Relaxed structures: Mg2CdZnO4

One point defect at a time was put into Mg2CdZnO4: O vacancy (next to 4 Mg and 2 Zn); O vacancy (next to 2 Cd and 4 Mg); Mg-on-Cd antisite. The perfect cell has 32 atoms. Its lattice was held, and the atoms relaxed.

A neutral O vacancy (next to 4 Mg and 2 Zn) in Mg2CdZnO4 (P4/mmm), 32-atom cell, relaxed in PBE (Quantum ESPRESSO):
{"group": "I4/mmm", "cell": {"a": 8.909, "c": 8.911}, "sites": [["Cd", "8f", 0.25, 0.25, 0.25], ["Mg", "8i", 0, 0.2392, 0], ["Mg", "8j", 0, 0.2675, 0.5], ["O", "2a", 0, 0, 0], ["O", "4c", 0, 0.5, 0], ["O", "8h", 0.2439, 0.2439, 0], ["O", "16n", 0, 0.2522, 0.2581], ["Zn", "4d", 0, 0.5, 0.25], ["Zn", "4e", 0, 0, 0.2839]]}

A neutral O vacancy (next to 2 Cd and 4 Mg) in Mg2CdZnO4 (P4/mmm), 32-atom cell, relaxed in PBE (Quantum ESPRESSO):
{"group": "I4/mmm", "cell": {"a": 8.909, "c": 8.911}, "sites": [["Cd", "4d", 0, 0.5, 0.25], ["Cd", "4e", 0, 0, 0.1739], ["Mg", "8i", 0, 0.2737, 0], ["Mg", "8j", 0, 0.2305, 0.5], ["O", "2b", 0, 0, 0.5], ["O", "4c", 0, 0.5, 0], ["O", "8h", 0.2463, 0.2463, 0.5], ["O", "16n", 0, 0.2465, 0.2461], ["Zn", "8f", 0.25, 0.25, 0.25]]}

A neutral Mg-on-Cd antisite in Mg2CdZnO4 (P4/mmm), 32-atom cell, relaxed in PBE (Quantum ESPRESSO):
{"group": "I4/mmm", "cell": {"a": 8.909, "c": 8.911}, "sites": [["Cd", "2a", 0, 0, 0], ["Cd", "4c", 0, 0.5, 0], ["Mg", "2b", 0, 0, 0.5], ["Mg", "16n", 0, 0.2472, 0.2526], ["O", "4d", 0, 0.5, 0.25], ["O", "4e", 0, 0, 0.2633], ["O", "8f", 0.25, 0.25, 0.25], ["O", "8i", 0, 0.2499, 0], ["O", "8j", 0, 0.2363, 0.5], ["Zn", "8h", 0.2467, 0.2467, 0.5]]}
